Relaxed structures: ScSbO4

In ScSbO4, every Sb atom was replaced by P, As or Ta. Each began in the structure of ScSbO4, and the atoms and the lattice relaxed within its symmetry.

ScSbO4 (P21/c), relaxed in LDA (GPAW):
{"group": "P2_1/c", "cell": {"a": 5.642, "b": 4.669, "c": 5.592, "beta": 111.54}, "sites": [["O", "4e", 0.1698, 0.1815, 0.3624], ["O", "4e", 0.3548, 0.7117, 0.6675], ["Sb", "2d", 0.5, 0, 0.5], ["Sc", "2a", 0, 0, 0]]}

ScPO4 (P21/c), unstable to distortion according to a learned potential, relaxed in LDA (GPAW):
{"group": "P2_1/c", "cell": {"a": 5.146, "b": 4.404, "c": 5.01, "beta": 107.88}, "sites": [["O", "4e", 0.1994, 0.1521, 0.3968], ["O", "4e", 0.3709, 0.7412, 0.7064], ["P", "2d", 0.5, 0, 0.5], ["Sc", "2a", 0, 0, 0]]}

ScAsO4 (P21/c), relaxed in LDA (GPAW):
{"group": "P2_1/c", "cell": {"a": 5.407, "b": 4.527, "c": 5.301, "beta": 109.87}, "sites": [["As", "2d", 0.5, 0, 0.5], ["O", "4e", 0.1833, 0.1654, 0.3793], ["O", "4e", 0.3614, 0.7276, 0.6856], ["Sc", "2a", 0, 0, 0]]}

ScTaO4 (P21/c), relaxed in LDA (GPAW):
{"group": "P2_1/c", "cell": {"a": 5.637, "b": 4.721, "c": 5.613, "beta": 113.05}, "sites": [["O", "4e", 0.1666, 0.1843, 0.3631], ["O", "4e", 0.3616, 0.7058, 0.6667], ["Sc", "2a", 0, 0, 0], ["Ta", "2d", 0.5, 0, 0.5]]}

ScPO4 (P21/c), held on the lattice of ScSbO4, relaxed in LDA (GPAW):
{"group": "P2_1/c", "cell": {"a": 5.642, "b": 4.669, "c": 5.592, "beta": 111.55}, "sites": [["O", "4e", 0.2121, 0.1599, 0.4065], ["O", "4e", 0.368, 0.7032, 0.7334], ["P", "2d", 0.5, 0, 0.5], ["Sc", "2a", 0, 0, 0]]}
